Relaxed structures: Ag3Cu2Al3

One point defect at a time was put into Ag3Cu2Al3: Cu vacancy (next to 3 Ag and 9 Cu); Cu vacancy (next to 3 Al and 9 Cu); Al-on-Cu antisite (next to 3 Al and 9 Cu). The perfect cell has 32 atoms. Its lattice was held, and the atoms relaxed.

Ag3Cu2Al3 (P3m1), relaxed in PBEsol:
{"group": "P3m1", "cell": {"a": 2.836, "c": 17.303}, "sites": [["Ag", "1a", 0, 0, 0.1296], ["Ag", "1b", "1/3", "2/3", 0.734], ["Ag", "1c", "2/3", "1/3", 0.8717], ["Al", "1b", "1/3", "2/3", 0.2601], ["Al", "1b", "1/3", "2/3", 0.9991], ["Al", "1c", "2/3", "1/3", 0.3914], ["Cu", "1a", 0, 0, 0.6115], ["Cu", "1b", "1/3", "2/3", 0.5026]]}

Ag3Cu2Al3 (P3m1), relaxed in r2SCAN+D3(BJ):
{"group": "P3m1", "cell": {"a": 2.823, "c": 17.339}, "sites": [["Ag", "1a", 0, 0, 0.8692], ["Ag", "1b", "1/3", "2/3", 0.1279], ["Ag", "1c", "2/3", "1/3", 0.2666], ["Al", "1b", "1/3", "2/3", 0.6095], ["Al", "1c", "2/3", "1/3", 0.7386], ["Al", "1c", "2/3", "1/3", 0.9998], ["Cu", "1a", 0, 0, 0.3898], ["Cu", "1c", "2/3", "1/3", 0.4985]]}

A neutral Cu vacancy (next to 3 Ag and 9 Cu) in Ag3Cu2Al3 (P3m1), 32-atom cell, relaxed in r2SCAN:
{"group": "P3m1", "cell": {"a": 5.688, "c": 17.455}, "sites": [["Ag", "1a", 0, 0, 0.8676], ["Ag", "1b", "1/3", "2/3", 0.1289], ["Ag", "1c", "2/3", "1/3", 0.2682], ["Ag", "3d", 0.1658, 0.3316, 0.2701], ["Ag", "3d", 0.3329, 0.1665, 0.1298], ["Ag", "3d", 0.5, 0, 0.8694], ["Al", "1b", "1/3", "2/3", 0.6057], ["Al", "1c", "2/3", "1/3", 0.0011], ["Al", "1c", "2/3", "1/3", 0.7385], ["Al", "3d", 0.1662, 0.3324, 0.0003], ["Al", "3d", 0.1673, 0.3346, 0.7373], ["Al", "3d", 0.3341, 0.167, 0.6078], ["Cu", "1c", "2/3", "1/3", 0.4975], ["Cu", "3d", 0.161, 0.3219, 0.4959], ["Cu", "3d", 0.5007, 0.0014, 0.3907]]}

A neutral Cu vacancy (next to 3 Ag and 9 Cu) in Ag3Cu2Al3 (P3m1), 32-atom cell, relaxed in PBEsol:
{"group": "P3m1", "cell": {"a": 5.671, "c": 17.303}, "sites": [["Ag", "1a", 0, 0, 0.8688], ["Ag", "1b", "1/3", "2/3", 0.1298], ["Ag", "1c", "2/3", "1/3", 0.267], ["Ag", "3d", 0.1657, 0.3313, 0.2695], ["Ag", "3d", 0.3327, 0.1663, 0.1303], ["Ag", "3d", 0.5, 0.0001, 0.871], ["Al", "1b", "1/3", "2/3", 0.6031], ["Al", "1c", "2/3", "1/3", 0.0025], ["Al", "1c", "2/3", "1/3", 0.7401], ["Al", "3d", 0.1663, 0.3325, 0.0017], ["Al", "3d", 0.1676, 0.3352, 0.7384], ["Al", "3d", 0.3339, 0.1669, 0.6072], ["Cu", "1c", "2/3", "1/3", 0.4968], ["Cu", "3d", 0.1581, 0.3162, 0.4938], ["Cu", "3d", 0.5015, 0.0029, 0.3893]]}

A neutral Cu vacancy (next to 3 Al and 9 Cu) in Ag3Cu2Al3 (P3m1), 32-atom cell, relaxed in r2SCAN:
{"group": "P3m1", "cell": {"a": 5.688, "c": 17.455}, "sites": [["Ag", "1a", 0, 0, 0.2674], ["Ag", "1b", "1/3", "2/3", 0.8681], ["Ag", "1c", "2/3", "1/3", 0.1299], ["Ag", "3d", 0.1668, 0.3336, 0.1289], ["Ag", "3d", 0.3336, 0.1668, 0.8679], ["Ag", "3d", 0.5003, 0.0006, 0.2701], ["Al", "1a", 0, 0, 0.7361], ["Al", "1a", 0, 0, 0.9997], ["Al", "1c", "2/3", "1/3", 0.6068], ["Al", "3d", 0.0018, 0.5009, 0.7366], ["Al", "3d", 0.163, 0.326, 0.6052], ["Al", "3d", 0.5002, 0.0005, 0.9998], ["Cu", "1b", "1/3", "2/3", 0.3924], ["Cu", "3d", 0.3118, 0.1559, 0.3941], ["Cu", "3d", 0.5006, 0.0012, 0.498]]}

A neutral Cu vacancy (next to 3 Al and 9 Cu) in Ag3Cu2Al3 (P3m1), 32-atom cell, relaxed in PBEsol:
{"group": "P3m1", "cell": {"a": 5.671, "c": 17.303}, "sites": [["Ag", "1a", 0, 0, 0.2663], ["Ag", "1b", "1/3", "2/3", 0.8696], ["Ag", "1c", "2/3", "1/3", 0.1304], ["Ag", "3d", 0.1669, 0.3338, 0.1294], ["Ag", "3d", 0.3336, 0.1668, 0.8694], ["Ag", "3d", 0.5003, 0.0007, 0.2693], ["Al", "1a", 0, 0, 0.001], ["Al", "1a", 0, 0, 0.7376], ["Al", "1c", "2/3", "1/3", 0.6065], ["Al", "3d", 0.0022, 0.5011, 0.7378], ["Al", "3d", 0.1625, 0.325, 0.6038], ["Al", "3d", 0.5002, 0.0005, 0.0011], ["Cu", "1b", "1/3", "2/3", 0.3909], ["Cu", "3d", 0.3112, 0.1556, 0.3925], ["Cu", "3d", 0.5015, 0.003, 0.4966]]}

A neutral Al-on-Cu antisite (next to 3 Al and 9 Cu) in Ag3Cu2Al3 (P3m1), 32-atom cell, relaxed in r2SCAN:
{"group": "P3m1", "cell": {"a": 5.688, "c": 17.455}, "sites": [["Ag", "1a", 0, 0, 0.2692], ["Ag", "1b", "1/3", "2/3", 0.8705], ["Ag", "1c", "2/3", "1/3", 0.1264], ["Ag", "3d", 0.0013, 0.5007, 0.2639], ["Ag", "3d", 0.1663, 0.3325, 0.1274], ["Ag", "3d", 0.3335, 0.1667, 0.8705], ["Al", "1a", 0, 0, 0], ["Al", "1a", 0, 0, 0.4847], ["Al", "1a", 0, 0, 0.741], ["Al", "1c", "2/3", "1/3", 0.611], ["Al", "3d", 0.0003, 0.5002, 0.0001], ["Al", "3d", 0.1663, 0.3327, 0.6123], ["Al", "3d", 0.5002, 0.0003, 0.7413], ["Cu", "1b", "1/3", "2/3", 0.3887], ["Cu", "3d", 0.0037, 0.5019, 0.5001], ["Cu", "3d", 0.3603, 0.1802, 0.3872]]}

A neutral Al-on-Cu antisite (next to 3 Al and 9 Cu) in Ag3Cu2Al3 (P3m1), 32-atom cell, relaxed in PBEsol:
{"group": "P3m1", "cell": {"a": 5.671, "c": 17.303}, "sites": [["Ag", "1a", 0, 0, 0.2685], ["Ag", "1b", "1/3", "2/3", 0.8716], ["Ag", "1c", "2/3", "1/3", 0.1267], ["Ag", "3d", 0.0015, 0.5007, 0.263], ["Ag", "3d", 0.1662, 0.3324, 0.1277], ["Ag", "3d", 0.3335, 0.1667, 0.8718], ["Al", "1a", 0, 0, 0.0012], ["Al", "1a", 0, 0, 0.4832], ["Al", "1a", 0, 0, 0.7424], ["Al", "1c", "2/3", "1/3", 0.61], ["Al", "3d", 0.0004, 0.5002, 0.0012], ["Al", "3d", 0.1663, 0.3326, 0.612], ["Al", "3d", 0.5002, 0.0005, 0.7425], ["Cu", "1b", "1/3", "2/3", 0.3871], ["Cu", "3d", 0.0048, 0.5024, 0.499], ["Cu", "3d", 0.3611, 0.1805, 0.3858]]}

A neutral Al-on-Cu antisite (next to 3 Al and 9 Cu) in Ag3Cu2Al3 (P3m1), 32-atom cell, relaxed in r2SCAN+D3(BJ):
{"group": "P3m1", "cell": {"a": 5.645, "c": 17.339}, "sites": [["Ag", "1a", 0, 0, 0.2686], ["Ag", "1b", "1/3", "2/3", 0.8706], ["Ag", "1c", "2/3", "1/3", 0.1265], ["Ag", "3d", 0.0013, 0.5006, 0.2638], ["Ag", "3d", 0.1663, 0.3326, 0.1274], ["Ag", "3d", 0.3335, 0.1667, 0.8706], ["Al", "1a", 0, 0, 0.0001], ["Al", "1a", 0, 0, 0.4852], ["Al", "1a", 0, 0, 0.741], ["Al", "1c", "2/3", "1/3", 0.6112], ["Al", "3d", 0.0003, 0.5001, 0.0002], ["Al", "3d", 0.1664, 0.3328, 0.6125], ["Al", "3d", 0.5002, 0.0003, 0.7413], ["Cu", "1b", "1/3", "2/3", 0.3885], ["Cu", "3d", 0.0033, 0.5016, 0.5], ["Cu", "3d", 0.3581, 0.179, 0.387]]}
